Relaxed structures: TiSn3S8

A uniaxial stress strained TiSn3S8 along [1-100]. Positive strain is tensile. Indices refer to the conventional cell of the ordered crystal (R-3m). On the cubic axes of the simpler crystal in which Ti and Sn aren't told apart, [1-100] is of the type <211>. The atoms and the rest of the lattice relaxed, so that the only stress is the imposed one.

TiSn3S8 (R-3m), -1% uniaxial strain along [1-100], relaxed in r2SCAN (VASP):
{"group": "C2/m", "cell": {"a": 12.395, "b": 7.396, "c": 7.216, "beta": 124.41}, "sites": [["S", "4i", 0.241, 0.5, 0.7395], ["S", "4i", 0.25, 0, 0.7472], ["S", "8j", 0.0005, 0.262, 0.7411], ["Sn", "2b", 0, 0.5, 0], ["Sn", "4f", 0.25, 0.25, 0.5], ["Ti", "2d", 0, 0.5, 0.5]]}

TiSn3S8 (R-3m), -1% uniaxial strain along [1-100], relaxed in PBEsol (Quantum ESPRESSO):
{"group": "C2/m", "cell": {"a": 12.219, "b": 7.347, "c": 7.127, "beta": 124.0}, "sites": [["S", "4i", 0.2409, 0.5, 0.7436], ["S", "4i", 0.2478, 0, 0.7492], ["S", "8j", 0.0027, 0.26, 0.7411], ["Sn", "2b", 0, 0.5, 0], ["Sn", "4f", 0.25, 0.25, 0.5], ["Ti", "2d", 0, 0.5, 0.5]]}

TiSn3S8 (R-3m), +1% uniaxial strain along [1-100], relaxed in r2SCAN (VASP):
{"group": "C2/m", "cell": {"a": 12.426, "b": 7.35, "c": 7.22, "beta": 123.23}, "sites": [["S", "4i", 0.2379, 0.5, 0.7363], ["S", "4i", 0.2482, 0.5, 0.2493], ["S", "8j", 0.002, 0.2608, 0.2621], ["Sn", "2b", 0, 0.5, 0], ["Sn", "4f", 0.25, 0.25, 0.5], ["Ti", "2d", 0, 0.5, 0.5]]}

TiSn3S8 (R-3m), +1% uniaxial strain along [1-100], relaxed in PBEsol (Quantum ESPRESSO):
{"group": "C2/m", "cell": {"a": 12.247, "b": 7.303, "c": 7.132, "beta": 122.81}, "sites": [["S", "4i", 0.2378, 0.5, 0.7403], ["S", "4i", 0.2498, 0, 0.7529], ["S", "8j", 0.0001, 0.2588, 0.7376], ["Sn", "2b", 0, 0.5, 0], ["Sn", "4f", 0.25, 0.25, 0.5], ["Ti", "2d", 0, 0.5, 0.5]]}

TiSn3S8 (R-3m), +2% uniaxial strain along [1-100], relaxed in r2SCAN (VASP):
{"group": "C2/m", "cell": {"a": 12.44, "b": 7.33, "c": 7.222, "beta": 122.64}, "sites": [["S", "4i", 0.2364, 0.5, 0.7347], ["S", "4i", 0.2474, 0.5, 0.2478], ["S", "8j", 0.0031, 0.2603, 0.2636], ["Sn", "2b", 0, 0.5, 0], ["Sn", "4f", 0.25, 0.25, 0.5], ["Ti", "2d", 0, 0.5, 0.5]]}

TiSn3S8 (R-3m), +2% uniaxial strain along [1-100], relaxed in PBEsol (Quantum ESPRESSO):
{"group": "C2/m", "cell": {"a": 12.26, "b": 7.284, "c": 7.135, "beta": 122.22}, "sites": [["S", "4i", 0.2362, 0.5, 0.7387], ["S", "4i", 0.2493, 0.5, 0.2456], ["S", "8j", 0.0011, 0.2583, 0.264], ["Sn", "2b", 0, 0.5, 0], ["Sn", "4f", 0.25, 0.25, 0.5], ["Ti", "2d", 0, 0.5, 0.5]]}

TiSn3S8 (R-3m), +2% uniaxial strain along [1-100], other dimensions held, relaxed in r2SCAN (VASP):
{"group": "C2/m", "cell": {"a": 12.441, "b": 7.371, "c": 7.268, "beta": 122.91}, "sites": [["S", "4i", 0.237, 0.5, 0.7335], ["S", "4i", 0.2478, 0.5, 0.2499], ["S", "8j", 0.0026, 0.262, 0.2632], ["Sn", "2b", 0, 0.5, 0], ["Sn", "4f", 0.25, 0.25, 0.5], ["Ti", "2d", 0, 0.5, 0.5]]}

TiSn3S8 (R-3m), +2% uniaxial strain along [1-100], other dimensions held, relaxed in PBEsol (Quantum ESPRESSO):
{"group": "C2/m", "cell": {"a": 12.264, "b": 7.323, "c": 7.18, "beta": 122.5}, "sites": [["S", "4i", 0.2368, 0.5, 0.7374], ["S", "4i", 0.2497, 0.5, 0.2477], ["S", "8j", 0.0007, 0.2601, 0.2636], ["Sn", "2b", 0, 0.5, 0], ["Sn", "4f", 0.25, 0.25, 0.5], ["Ti", "2d", 0, 0.5, 0.5]]}
